Relaxed structures: Ti5Ge2Si

One point defect at a time was put into Ti5Ge2Si: Ti vacancy (14-fold site); Ge vacancy; Si-on-Ge antisite. The perfect cell has 32 atoms. Its lattice was held, and the atoms relaxed.

Ti5Ge2Si (Fmmm), relaxed in r2SCAN:
{"group": "Fmmm", "cell": {"a": 9.351, "b": 9.351, "c": 11.579}, "sites": [["Ge", "8g", 0.1373, 0, 0.5], ["Ge", "8h", 0, 0.1373, 0], ["Si", "8f", 0.25, 0.25, 0.25], ["Ti", "8e", 0.25, 0.25, 0], ["Ti", "16m", 0, 0.1612, 0.3455], ["Ti", "16n", 0.1613, 0, 0.1544]]}

Ti5Ge2Si (Fmmm), relaxed in PBEsol:
{"group": "Fmmm", "cell": {"a": 9.305, "b": 9.305, "c": 11.419}, "sites": [["Ge", "8g", 0.1376, 0, 0.5], ["Ge", "8h", 0, 0.1376, 0], ["Si", "8f", 0.25, 0.25, 0.25], ["Ti", "8e", 0.25, 0.25, 0], ["Ti", "16m", 0, 0.1612, 0.3451], ["Ti", "16n", 0.161, 0, 0.155]]}

A neutral Ti vacancy (14-fold site) in Ti5Ge2Si (Fmmm), 32-atom cell, relaxed in r2SCAN:
{"group": "C2/m", "cell": {"a": 9.351, "b": 11.579, "c": 9.351, "beta": 90.0}, "sites": [["Ge", "4i", 0.1122, 0, 0.7536], ["Ge", "4i", 0.1148, 0.5, 0.2505], ["Ge", "4i", 0.2453, 0, 0.1129], ["Ge", "4i", 0.2499, 0, 0.3859], ["Si", "4g", 0, 0.2631, 0], ["Si", "4h", 0, 0.2504, 0.5], ["Ti", "2b", 0, 0.5, 0], ["Ti", "2c", 0, 0, 0.5], ["Ti", "2d", 0, 0.5, 0.5], ["Ti", "8j", 0.0868, 0.1551, 0.2487], ["Ti", "8j", 0.0882, 0.3468, 0.7504], ["Ti", "8j", 0.2473, 0.155, 0.9126], ["Ti", "8j", 0.2485, 0.1534, 0.5877]]}

A neutral Ti vacancy (14-fold site) in Ti5Ge2Si (Fmmm), 32-atom cell, relaxed in PBEsol:
{"group": "C2/m", "cell": {"a": 9.305, "b": 11.419, "c": 9.305, "beta": 90.0}, "sites": [["Ge", "4i", 0.1105, 0, 0.7565], ["Ge", "4i", 0.1145, 0.5, 0.2501], ["Ge", "4i", 0.2428, 0, 0.1106], ["Ge", "4i", 0.2499, 0, 0.3856], ["Si", "4g", 0, 0.2605, 0], ["Si", "4h", 0, 0.251, 0.5], ["Ti", "2b", 0, 0.5, 0], ["Ti", "2c", 0, 0, 0.5], ["Ti", "2d", 0, 0.5, 0.5], ["Ti", "8j", 0.0877, 0.1563, 0.2503], ["Ti", "8j", 0.0888, 0.3464, 0.7518], ["Ti", "8j", 0.2478, 0.1536, 0.5882], ["Ti", "8j", 0.2498, 0.1567, 0.9116]]}

A neutral Ge vacancy in Ti5Ge2Si (Fmmm), 32-atom cell, relaxed in r2SCAN:
{"group": "Cmm2", "cell": {"a": 9.351, "b": 11.579, "c": 9.351}, "sites": [["Ge", "2a", 0, 0, 0.1074], ["Ge", "2a", 0, 0, 0.3868], ["Ge", "2b", 0, 0.5, 0.6208], ["Ge", "4d", 0.1365, 0.5, 0.2491], ["Ge", "4d", 0.1397, 0, 0.7513], ["Si", "4c", 0.25, 0.25, 0.0004], ["Si", "4c", 0.25, 0.25, 0.5003], ["Ti", "4d", 0.2388, 0.5, 0.9962], ["Ti", "4d", 0.2498, 0.5, 0.4992], ["Ti", "4e", 0, 0.1543, 0.5907], ["Ti", "4e", 0, 0.1565, 0.9111], ["Ti", "4e", 0, 0.3405, 0.0993], ["Ti", "4e", 0, 0.3464, 0.4116], ["Ti", "8f", 0.1588, 0.3445, 0.7471], ["Ti", "8f", 0.1614, 0.1535, 0.2476]]}

A neutral Ge vacancy in Ti5Ge2Si (Fmmm), 32-atom cell, relaxed in PBEsol:
{"group": "Cmm2", "cell": {"a": 9.305, "b": 11.419, "c": 9.305}, "sites": [["Ge", "2a", 0, 0, 0.1073], ["Ge", "2a", 0, 0, 0.387], ["Ge", "2b", 0, 0.5, 0.6204], ["Ge", "4d", 0.137, 0.5, 0.2492], ["Ge", "4d", 0.1396, 0, 0.7512], ["Si", "4c", 0.25, 0.25, 0.0005], ["Si", "4c", 0.25, 0.25, 0.5003], ["Ti", "4d", 0.2382, 0.5, 0.9959], ["Ti", "4d", 0.2496, 0.5, 0.4995], ["Ti", "4e", 0, 0.1549, 0.5907], ["Ti", "4e", 0, 0.1567, 0.9109], ["Ti", "4e", 0, 0.3409, 0.0975], ["Ti", "4e", 0, 0.3458, 0.4114], ["Ti", "8f", 0.1581, 0.3439, 0.748], ["Ti", "8f", 0.1611, 0.1542, 0.2479]]}

A neutral Si-on-Ge antisite in Ti5Ge2Si (Fmmm), 32-atom cell, relaxed in r2SCAN:
{"group": "Cmm2", "cell": {"a": 9.351, "b": 11.579, "c": 9.351}, "sites": [["Ge", "2a", 0, 0, 0.112], ["Ge", "2a", 0, 0, 0.387], ["Ge", "2b", 0, 0.5, 0.6158], ["Ge", "4d", 0.1371, 0, 0.7499], ["Ge", "4d", 0.1374, 0.5, 0.2499], ["Si", "2b", 0, 0.5, 0.8838], ["Si", "4c", 0.25, 0.25, 0.0003], ["Si", "4c", 0.25, 0.25, 0.5006], ["Ti", "4d", 0.2476, 0.5, 0.9989], ["Ti", "4d", 0.2498, 0.5, 0.5], ["Ti", "4e", 0, 0.1544, 0.5883], ["Ti", "4e", 0, 0.1547, 0.911], ["Ti", "4e", 0, 0.3463, 0.4121], ["Ti", "4e", 0, 0.3484, 0.0845], ["Ti", "8f", 0.1607, 0.3462, 0.7524], ["Ti", "8f", 0.1609, 0.1547, 0.2502]]}

A neutral Si-on-Ge antisite in Ti5Ge2Si (Fmmm), 32-atom cell, relaxed in PBEsol:
{"group": "Cmm2", "cell": {"a": 9.305, "b": 11.419, "c": 9.305}, "sites": [["Ge", "2a", 0, 0, 0.1117], ["Ge", "2a", 0, 0, 0.3873], ["Ge", "2b", 0, 0.5, 0.6153], ["Ge", "4d", 0.1374, 0, 0.7499], ["Ge", "4d", 0.1376, 0.5, 0.2499], ["Si", "2b", 0, 0.5, 0.8843], ["Si", "4c", 0.25, 0.25, 0.0003], ["Si", "4c", 0.25, 0.25, 0.5006], ["Ti", "4d", 0.2479, 0.5, 0.9989], ["Ti", "4d", 0.2498, 0.5, 0.5], ["Ti", "4e", 0, 0.1549, 0.5885], ["Ti", "4e", 0, 0.1553, 0.9109], ["Ti", "4e", 0, 0.3458, 0.4119], ["Ti", "4e", 0, 0.3477, 0.085], ["Ti", "8f", 0.1606, 0.3456, 0.7522], ["Ti", "8f", 0.1607, 0.1552, 0.2502]]}
